Relaxed structures: BeSiN2

Biaxial strain was applied to BeSiN2 in the (100) plane. Positive strain is tensile. Indices refer to the conventional cell of the ordered crystal (I-42d). The atoms and the rest of the lattice relaxed, so that the only stress is the imposed one.

BeSiN2 (I-42d), -1.5% biaxial strain in the (100) plane, relaxed in r2SCAN (VASP):
{"group": "I2_12_12_1", "cell": {"a": 3.993, "b": 4.101, "c": 7.998}, "sites": [["Be", "4c", 0, 0.25, 0.6242], ["N", "4a", 0.2455, 0.5, 0.25], ["N", "4b", 0.25, 0.0058, 0], ["Si", "4c", 0, 0.25, 0.1256]]}

BeSiN2 (I-42d), -1.5% biaxial strain in the (100) plane, relaxed in PBEsol (Quantum ESPRESSO):
{"group": "I2_12_12_1", "cell": {"a": 3.99, "b": 4.101, "c": 8.007}, "sites": [["Be", "4c", 0, 0.25, 0.6243], ["N", "4a", 0.2481, 0.5, 0.25], ["N", "4b", 0.25, 0.0034, 0], ["Si", "4c", 0, 0.25, 0.1256]]}

BeSiN2 (I-42d), -0.75% biaxial strain in the (100) plane, relaxed in r2SCAN (VASP):
{"group": "I2_12_12_1", "cell": {"a": 4.023, "b": 4.077, "c": 8.059}, "sites": [["Be", "4c", 0, 0.25, 0.6246], ["N", "4a", 0.2446, 0.5, 0.25], ["N", "4b", 0.25, 0.006, 0], ["Si", "4c", 0, 0.25, 0.1253]]}

BeSiN2 (I-42d), -0.75% biaxial strain in the (100) plane, relaxed in PBEsol (Quantum ESPRESSO):
{"group": "I2_12_12_1", "cell": {"a": 4.02, "b": 4.076, "c": 8.068}, "sites": [["Be", "4c", 0, 0.25, 0.6246], ["N", "4a", 0.2471, 0.5, 0.25], ["N", "4b", 0.25, 0.0035, 0], ["Si", "4c", 0, 0.25, 0.1253]]}

BeSiN2 (I-42d), +0.75% biaxial strain in the (100) plane, relaxed in r2SCAN (VASP):
{"group": "I2_12_12_1", "cell": {"a": 4.029, "b": 4.084, "c": 8.181}, "sites": [["Be", "4c", 0, 0.25, 0.6246], ["N", "4a", 0.2435, 0, 0.25], ["N", "4b", 0.25, 0.4929, 0], ["Si", "4c", 0, 0.25, 0.1253]]}

BeSiN2 (I-42d), +0.75% biaxial strain in the (100) plane, relaxed in PBEsol (Quantum ESPRESSO):
{"group": "I2_12_12_1", "cell": {"a": 4.025, "b": 4.081, "c": 8.19}, "sites": [["Be", "4c", 0, 0.25, 0.6246], ["N", "4a", 0.246, 0, 0.25], ["N", "4b", 0.25, 0.4954, 0], ["Si", "4c", 0, 0.25, 0.1253]]}

BeSiN2 (I-42d), +1.5% biaxial strain in the (100) plane, relaxed in r2SCAN (VASP):
{"group": "I2_12_12_1", "cell": {"a": 4.004, "b": 4.114, "c": 8.241}, "sites": [["Be", "4c", 0, 0.25, 0.6243], ["N", "4a", 0.2432, 0, 0.25], ["N", "4b", 0.25, 0.492, 0], ["Si", "4c", 0, 0.25, 0.1255]]}

BeSiN2 (I-42d), +1.5% biaxial strain in the (100) plane, relaxed in PBEsol (Quantum ESPRESSO):
{"group": "I2_12_12_1", "cell": {"a": 3.998, "b": 4.112, "c": 8.25}, "sites": [["Be", "4c", 0, 0.25, 0.6243], ["N", "4a", 0.2458, 0, 0.25], ["N", "4b", 0.25, 0.4945, 0], ["Si", "4c", 0, 0.25, 0.1255]]}

BeSiN2 (I-42d), +1.5% biaxial strain in the (100) plane, other dimensions held, relaxed in r2SCAN (VASP):
{"group": "I2_12_12_1", "cell": {"a": 4.054, "b": 4.114, "c": 8.241}, "sites": [["Be", "4c", 0, 0.25, 0.6246], ["N", "4a", 0.242, 0, 0.25], ["N", "4b", 0.25, 0.4913, 0], ["Si", "4c", 0, 0.25, 0.1253]]}

BeSiN2 (I-42d), +1.5% biaxial strain in the (100) plane, other dimensions held, relaxed in PBEsol (Quantum ESPRESSO):
{"group": "I2_12_12_1", "cell": {"a": 4.051, "b": 4.112, "c": 8.25}, "sites": [["Be", "4c", 0, 0.25, 0.6246], ["N", "4a", 0.2445, 0, 0.25], ["N", "4b", 0.25, 0.4938, 0], ["Si", "4c", 0, 0.25, 0.1253]]}
